Orthorhombic VPdAu from first principles

This crystal was derived from VPd2 (Immm) by making a 1 + 1 superlattice of Pd and Au (010) planes.

PBEsol: plane-wave DFT (Quantum ESPRESSO), gave the structure
HSE06: hybrid DFT (VASP), at the PBEsol geometry
SevenNet-l3i5: machine-learned potential, relaxed for itself
r2SCAN: meta-GGA DFT (VASP), relaxed for itself

Computing times, on virtual CPUs of a shared Intel Xeon server
Method | k-points | One run
PBEsol (Quantum ESPRESSO) | 13×9×4 | 1.9 min on 8 CPUs
r2SCAN (VASP) | 13×9×4 | not given
rMS-RPBEl (VASP) | 13×9×4 | not given
HSE06 (VASP) | 12×8×4 | not given
SevenNet-l3i5 | n/a | under 1 s on 1 CPU
One run is the wall time to compute the 6-atom cell from scratch, at fixed geometry with those k-points, plus any analysis of its bands, orbitals and charges, which differs between methods. HSE06 (VASP) takes its exact exchange from every second k-point along each axis.

HSE06 tends to make a metal's bands too wide and its moments too large, so a GGA is often nearer to measurement. The density of states is a broadened average over interpolated bands, and can be 20% or more from the value at the Fermi level itself.

The crystal is orthorhombic (Pmmm). Its primitive cell in fractional coordinates:
a, b, c = 2.784, 3.814, 8.268 Å; α, β, γ = 90°, 90°, 90°
V 0 0 0
V 0.5 0.5 0.5
Au 0 0 0.3342
Au 0 0 0.6658
Pd 0.5 0.5 0.8394
Pd 0.5 0.5 0.1606

Method | Formation energy (eV/atom) | Volume per atom (Å³) | Bulk modulus (GPa) | Density of states within 0.4 eV of E_F (states/eV per atom)
PBEsol | −0.190 | 14.63 | n/a | 0.83
HSE06 | n/a | n/a | n/a | 0.45
SevenNet-l3i5 | −0.139 | 15.51 | 171 | n/a
r2SCAN | −0.162 | 14.98 | n/a | 0.79

It has no band gap in PBEsol, and the states at the Fermi level are mainly V d. It has none in HSE06 either.

At 0 K, SevenNet-l3i5 finds it unstable, with imaginary vibration in a supercell of 48 atoms (down to 64i cm⁻¹).